Ni6Ga8Al (R-3)

The starting structure is a calculated one from the Alexandria database (agm006042458).

We optimised the atoms and lattice with plane-wave r2SCAN in our DFT code, keeping the symmetry. We then ran the hybrid HSE06 (our DFT code) on the result. For comparison we relaxed it with PBEsol (our DFT code) and the machine-learned potential MACE-MPA-0.

Computing times, on virtual CPUs of a shared AMD EPYC server
Method | k-points | One run
r2SCAN (our DFT code) | 6×6×6 | 2.1 min on 1 CPU
r2SCAN (VASP) | 6×6×6 | not given
PBEsol (our DFT code) | 6×6×6 | 82 s on 1 CPU
TASK (VASP) | 6×6×6 | not given
r2SCAN (our DFT code, second run) | 6×6×6 | 1.8 min on 1 CPU
HISS (our DFT code) | 6×6×6 | 2.2 min on 12 CPUs
HSE06 (our DFT code) | 6×6×6 | 3.4 min on 12 CPUs
MACE-MPA-0 | n/a | under 1 s on 1 CPU
One run is the wall time to compute the 15-atom cell from scratch, at fixed geometry with those k-points, plus any analysis of its bands, orbitals and charges, which differs between methods.

The properties listed below are for a state with no moment on Ni. HSE06 tends to make a metal's bands too wide and its moments too large, so a GGA is often nearer to measurement. The density of states is a broadened average over interpolated bands, and can be 20% or more from the value at the Fermi level itself.

Trigonal, R-3 (No. 148, hexagonal axes), with a = 6.965 Å, c = 14.518 Å
Al 3a (0, 0, 0)
Ni 18f (0.0005, 0.3333, 0.2860)
Ga 6c (0, 0, 0.3329), 18f (0.0016, 0.3299, 0.1195)

Property | r2SCAN | HSE06 | PBEsol | MACE-MPA-0
Formation energy (eV/atom) | −0.455 | n/a | −0.476 | −0.435
Volume per atom (Å³) | 13.56 | n/a | 13.48 | 14.14
Bulk modulus (GPa) | n/a | n/a | 143 | 126
Density of states within 0.4 eV of E_F (states/eV per atom) | 0.27 | 0.22 | 0.29 | n/a
Shear modulus (GPa) | n/a | n/a | 77 | 67
Debye temperature from elasticity (K) | n/a | n/a | 441 | 415
Highest phonon at Γ (cm⁻¹) | n/a | n/a | 362 | 330

It has no band gap in r2SCAN. It has none in HISS or HSE06 either.

At 0 K, PBEsol finds no imaginary vibration at the zone centre.